Computed properties of Sn3S2Se2Te2 (P3m1)

This crystal was derived from Hf3S2Se2Te2 (P3m1; itself made from HfSe2 by substitution) by replacing Hf by Sn.

Method
We optimised the atoms and lattice with plane-wave r2SCAN+D3(BJ) in VASP, keeping the symmetry. We then ran the hybrid HSE06+D3(BJ) (VASP) and the hybrid HSE12 (VASP) on the result. For comparison we relaxed it with rev-vdW-DF2 (VASP).

Computing times, on virtual CPUs of a shared Intel Xeon server
Method | k-points | One run
r2SCAN+D3(BJ) (VASP) | 9×9×2 | not given
r2SCAN+D3(BJ) (GPAW) | 9×9×2 | 2.7 min on 8 CPUs
rev-vdW-DF2 (VASP) | 9×9×2 | not given
TM (VASP) | 9×9×2 | not given
r2SCAN (GPAW) | 9×9×2 | 5.5 min on 4 CPUs
HSE06+D3(BJ) (VASP) | 8×8×2 | not given
HSE12 (VASP) | 8×8×2 | not given
One run is the wall time to compute the 9-atom cell from scratch, at fixed geometry with those k-points, plus any analysis of its bands, orbitals and charges, which differs between methods. HSE06+D3(BJ) (VASP) takes its exact exchange from every second k-point along each axis. HSE12 (VASP) takes its exact exchange from every second k-point along each axis.

The formation energy's elemental references include the S8 molecule. HSE06+D3(BJ) tends to make a metal's bands too wide and its moments too large, so a GGA is often nearer to measurement. HSE12 tends to make a metal's bands too wide and its moments too large, so a GGA is often nearer to measurement. HSE12 is a refit of the screened hybrid HSE06, with more exact exchange. The density of states is a broadened average over interpolated bands, and can be 20% or more from the value at the Fermi level itself.

Structure
The crystal is trigonal (P3m1). Its primitive cell in extended XYZ format, in Å:
9
Lattice="3.3388 0 -1.9277 -3.3388 0 -1.9277 0 18.9925 0" pbc="T T T"
S 1.113 1.683 -1.928
S 0 11.168 0
Se 0 4.573 0
Se 1.113 14.14 -1.928
Te 1.113 8.001 -1.928
Te 0 17.417 0
Sn -1.113 0.267 -1.928
Sn -1.113 6.14 -1.928
Sn -1.113 12.58 -1.928

Properties
Method | Formation energy (eV/atom) | Volume per atom (Å³) | Density of states at E_F (states/eV per atom)
r2SCAN+D3(BJ) | −0.326 | 27.16 | 0.21
HSE06+D3(BJ) | n/a | n/a | 0.13
rev-vdW-DF2 | −0.269 | 26.96 | 0.33
HSE12 | n/a | n/a | 0.10

It has no band gap in r2SCAN+D3(BJ). It has none in HSE06+D3(BJ) or HSE12 either. Local-orbital vdW-DF in the program SIESTA disagrees on the volume per atom, giving 31.11 Å³.